Relaxed structures: ZnSe

Films of ZnSe with (11-20) faces were cut to different thicknesses. Each has the bulk's composition, and bare surfaces. The in-plane lattice was held at the bulk's, and all atoms relaxed.

The (11-20) surface of ZnSe (R3m), 4.0 Å film, relaxed in r2SCAN (VASP):
20
Lattice="16.5711 -0.0006 0 -0.9656 6.8617 0 0 0 14.9906" pbc="T T F"
Se 10.829 0.415 6.325
Se 0.759 1.289 6.306
Se 7.271 2.233 6.327
Se 13.786 3.075 6.348
Se 3.363 6.402 6.341
Zn 2.994 1.348 7.148
Zn 6.493 0.136 7.158
Zn 12.99 0.976 7.158
Zn 9.509 2.224 7.156
Zn 16.01 3.053 7.219
Zn 6.01 3.567 7.832
Zn 12.507 4.407 7.833
Zn 2.512 4.779 7.843
Zn 9.026 5.655 7.835
Zn 15.527 6.484 7.772
Se 13.303 6.506 8.643
Se 3.846 2.971 8.65
Se 10.346 3.846 8.666
Se 0.276 4.72 8.685
Se 6.788 5.664 8.663

The (11-20) surface of ZnSe (R3m), 4.0 Å film, relaxed in PBEsol (VASP):
20
Lattice="16.4951 0 0 -0.9609 6.8283 0 0 0 14.9906" pbc="T T F"
Se 10.784 0.424 6.321
Se 0.755 1.292 6.288
Se 7.237 2.187 6.319
Se 13.732 3.059 6.334
Se 3.339 6.38 6.329
Zn 6.454 0.107 7.182
Zn 12.938 0.976 7.174
Zn 2.975 1.357 7.152
Zn 9.461 2.215 7.173
Zn 15.946 3.055 7.221
Zn 5.973 3.521 7.808
Zn 12.458 4.39 7.817
Zn 2.495 4.771 7.839
Zn 8.98 5.63 7.817
Zn 15.465 6.47 7.769
Se 3.819 2.966 8.662
Se 10.304 3.838 8.67
Se 0.274 4.706 8.703
Se 6.757 5.601 8.671
Se 13.251 6.473 8.657

The (11-20) surface of ZnSe (R3m), 6.0 Å film, relaxed in r2SCAN (VASP):
30
Lattice="16.5711 -0.0006 0 -0.9656 6.8617 0 0 0 16.9813" pbc="T T F"
Se 0.668 1.156 6.334
Se 7.175 2.327 6.35
Se 10.781 0.248 6.351
Se 13.696 3.226 6.358
Se 3.294 6.239 6.362
Zn 6.436 0.14 6.903
Zn 12.951 1.038 6.894
Zn 2.966 1.307 6.898
Zn 9.473 2.149 6.899
Zn 16.002 3.087 6.924
Zn 0.086 0.111 8.491
Se 3.839 2.911 8.491
Zn 6.341 3.189 8.491
Se 10.328 3.788 8.491
Zn 12.824 4.074 8.491
Se 0.27 4.74 8.491
Zn 2.749 5.141 8.491
Se 6.751 5.66 8.491
Zn 9.239 6.046 8.491
Se 13.234 6.547 8.491
Zn 6.436 0.14 10.078
Zn 12.951 1.038 10.087
Zn 2.966 1.307 10.083
Zn 9.473 2.149 10.082
Zn 16.002 3.087 10.057
Se 10.781 0.248 10.63
Se 0.668 1.156 10.648
Se 7.175 2.327 10.632
Se 13.696 3.226 10.623
Se 3.294 6.239 10.619

The (11-20) surface of ZnSe (R3m), 6.0 Å film, relaxed in PBEsol (VASP):
30
Lattice="16.4951 0 0 -0.9609 6.8283 0 0 0 16.9813" pbc="T T F"
Se 10.731 0.249 6.35
Se 0.658 1.124 6.334
Se 7.142 2.324 6.351
Se 13.639 3.225 6.358
Se 3.28 6.2 6.365
Zn 6.402 0.149 6.931
Zn 12.884 1.054 6.918
Zn 2.944 1.286 6.928
Zn 9.431 2.14 6.927
Zn 15.935 3.053 6.947
Zn 0.075 0.107 8.491
Se 3.824 2.904 8.491
Zn 6.32 3.163 8.491
Se 10.29 3.791 8.491
Zn 12.778 4.046 8.491
Se 0.271 4.718 8.491
Zn 2.732 5.123 8.491
Se 6.731 5.626 8.491
Zn 9.2 6.045 8.491
Se 13.17 6.511 8.491
Zn 6.402 0.149 10.05
Zn 15.935 3.053 10.034
Zn 12.884 1.054 10.064
Zn 2.944 1.286 10.053
Zn 9.431 2.14 10.055
Se 10.731 0.249 10.632
Se 0.658 1.124 10.648
Se 7.142 2.324 10.63
Se 13.639 3.225 10.624
Se 3.28 6.2 10.616

The (11-20) surface of ZnSe (R3m), 8.0 Å film, relaxed in r2SCAN (VASP):
40
Lattice="16.5711 -0.0006 0 -0.9656 6.8617 0 0 0 18.9719" pbc="T T F"
Se 10.769 0.289 6.325
Se 0.659 1.177 6.283
Se 7.168 2.281 6.324
Se 13.709 3.188 6.339
Se 3.278 6.247 6.34
Zn 6.398 0.135 6.985
Zn 12.919 1.045 6.98
Zn 2.928 1.271 6.97
Zn 9.445 2.147 6.978
Zn 15.986 3.052 7.026
Zn 0.057 0.054 8.35
Zn 6.271 3.198 8.377
Zn 12.768 4.111 8.368
Zn 2.693 5.081 8.38
Zn 9.185 6.02 8.378
Se 3.807 2.885 8.517
Se 10.305 3.805 8.511
Se 0.242 4.72 8.549
Se 6.73 5.638 8.51
Se 13.222 6.543 8.518
Se 0.725 1.289 10.423
Se 10.788 0.374 10.461
Se 7.212 2.207 10.462
Se 13.705 3.112 10.454
Se 3.324 6.316 10.455
Zn 13.251 0.68 10.604
Zn 3.176 1.65 10.592
Zn 9.668 2.589 10.594
Zn -0.425 3.485 10.622
Zn 5.789 6.629 10.594
Zn 15.504 6.483 11.946
Zn 5.915 3.566 11.987
Zn 12.436 4.476 11.992
Zn 2.445 4.702 12.002
Zn 8.962 5.578 11.994
Se 3.761 2.816 12.632
Se 10.286 3.72 12.647
Se 6.686 5.712 12.648
Se 13.226 6.619 12.633
Se 0.177 4.607 12.689

The (11-20) surface of ZnSe (R3m), 8.0 Å film, relaxed in PBEsol (VASP):
40
Lattice="16.4951 0 0 -0.9609 6.8283 0 0 0 18.9719" pbc="T T F"
Se 10.718 0.28 6.328
Se 0.656 1.159 6.29
Se 7.133 2.277 6.328
Se 13.64 3.175 6.338
Se 3.258 6.226 6.342
Zn 6.362 0.143 7.014
Zn 12.853 1.046 7.009
Zn 2.912 1.275 7.004
Zn 9.394 2.12 7.011
Zn 15.904 3.025 7.041
Zn 0.063 0.052 8.361
Zn 6.252 3.187 8.382
Zn 12.717 4.078 8.375
Zn 2.676 5.072 8.379
Zn 9.153 5.989 8.38
Se 3.794 2.89 8.532
Se 10.263 3.783 8.52
Se 6.707 5.612 8.518
Se 13.165 6.502 8.525
Se 0.242 4.694 8.553
Se 0.722 1.28 10.419
Se 13.646 3.088 10.447
Se 3.314 6.305 10.44
Se 10.743 0.369 10.452
Se 7.188 2.198 10.454
Zn 13.197 0.664 10.597
Zn 3.157 1.658 10.592
Zn 9.634 2.575 10.592
Zn -0.418 3.466 10.611
Zn 5.772 6.602 10.59
Zn 15.424 6.439 11.93
Zn 5.882 3.557 11.957
Zn 12.373 4.46 11.963
Zn 2.432 4.689 11.968
Zn 8.913 5.534 11.961
Se 3.739 2.812 12.629
Se 10.238 3.694 12.644
Se 6.652 5.691 12.644
Se 13.159 6.59 12.634
Se 0.175 4.574 12.682
